Ni10As2Te3Se (Amm2)

This crystal was derived from Ni5AsTe2 (I4/mmm) by replacing 25% of the Te by Se in an ordered pattern.

r2SCAN+D3(BJ): meta-GGA DFT (VASP), gave the structure
rev-vdW-DF2: plane-wave DFT (VASP), relaxed for itself

Computing times, on virtual CPUs of a shared Intel Xeon server
Method | k-points | One run
r2SCAN+D3(BJ) (VASP) | 6×6×6 | 5.6 min on 16 CPUs
rev-vdW-DF2 (VASP) | 6×6×6 | 3.5 min on 12 CPUs
One run is the wall time to compute the 16-atom cell from scratch, at fixed geometry with those k-points, plus any analysis of its bands, orbitals and charges, which differs between methods.

The properties listed below are for a state with no moment on Ni. The density of states is a broadened average over interpolated bands, and can be 20% or more from the value at the Fermi level itself.

The crystal is orthorhombic (Amm2). Its primitive cell in extended XYZ format, in Å:
16
Lattice="-3.6844 3.6844 0 -3.6832 -3.6832 0 -1.8416 -1.8416 9.1395" pbc="T T T"
Ni -1.842 -1.842 9.138
Ni -3.684 0.001 0.03
Ni -3.684 1.856 1.65
Ni -3.683 -1.854 1.65
Ni -5.524 -0.003 7.522
Ni -5.526 -3.679 7.522
Ni -5.539 0.001 1.65
Ni -1.829 0 1.65
Ni -7.363 -1.842 7.522
Ni -3.688 -1.84 7.522
As -1.842 -1.842 0.013
As -5.525 -1.841 0.017
Se -3.683 -3.683 3.076
Te -3.684 0.001 3.296
Te -5.525 -1.841 5.854
Te -1.842 -1.842 5.863

Property | Method and value
Formation energy (eV/atom) | r2SCAN+D3(BJ) gives −0.229, rev-vdW-DF2 gives −0.211
Volume per atom (Å³) | r2SCAN+D3(BJ) gives 15.50, rev-vdW-DF2 gives 15.77
Density of states within 0.4 eV of E_F (states/eV per atom) | r2SCAN+D3(BJ) gives 0.69, rev-vdW-DF2 gives 0.77

It has no band gap in r2SCAN+D3(BJ), and the states at the Fermi level are mainly Ni d.